Ca2LaYGa4Si2Ge2 (C2/m)

Ca2LaYGa4Si2Ge2 was built from CaLaAl2Si2 (P-3m1) by replacing 50% of the La by Y in an ordered pattern, then replacing Al by Ga, then replacing 50% of the Si by Ge in an ordered pattern.

We optimised the atoms and lattice with plane-wave r2SCAN in our DFT code, keeping the symmetry. For comparison we relaxed it with the hybrid HSE06 (our DFT code) and PBEsol (our DFT code).

Computing times, on virtual CPUs of a shared AMD EPYC server
Method | k-points | One run
r2SCAN (our DFT code) | 7×5×7 | 2.9 min on 1 CPU
r2SCAN (GPAW) | 7×5×7 | not given
PBEsol (our DFT code) | 7×5×7 | 95 s on 1 CPU
r2SCAN+SOC (our DFT code) | 7×5×7 | 2.1 min on 4 CPUs
HISS (our DFT code) | 7×5×7 | 2.8 min on 12 CPUs
HSE06 (our DFT code) | 7×5×7 | 2.1 min on 12 CPUs
One run is the wall time to compute the 12-atom cell from scratch, at fixed geometry with those k-points, plus any analysis of its bands, orbitals and charges, which differs between methods.

HSE06 tends to make a metal's bands too wide and its moments too large, so a GGA is often nearer to measurement. The density of states is a broadened average over interpolated bands, and can be 20% or more from the value at the Fermi level itself. The k-mesh alone can make changes of about 3% in the density of states, so its trend here is hardly resolved.

The crystal is monoclinic, C2/m (No. 12), with a = 19.483 Å, b = 4.116 Å, c = 7.104 Å, β = 111.2°. Its sites are Ga 4i (0.1389, 0, 0.812), 4i (0.6444, 0, 0.305); Ge 4i (0.1083, 0, 0.437); Si 4i (0.3945, 0, 0.058); Ca 4i (0.2522, 0, 0.249); Y 2a (0, 0, 0); La 2d (0, 1/2, 1/2).

Formation energy (eV/atom): r2SCAN gives −0.645, HSE06 gives −0.602, PBEsol gives −0.606
Volume per atom (Å³): r2SCAN gives 22.14, HSE06 gives 22.27, PBEsol gives 21.37
Density of states within 0.4 eV of E_F (states/eV per atom): r2SCAN gives 0.34, HSE06 gives 0.30, PBEsol gives 0.36

It has no band gap in r2SCAN. It has none in HISS or HSE06 either.

At 0 K, the machine-learned potential MACE-MPA-0 finds no imaginary vibration in a supercell of 24 atoms. Its r2SCAN energy of mixing from Ca2LaYGa4Si4 and Ca2LaYGa4Ge4 in the C2/m structure is +4 meV/atom.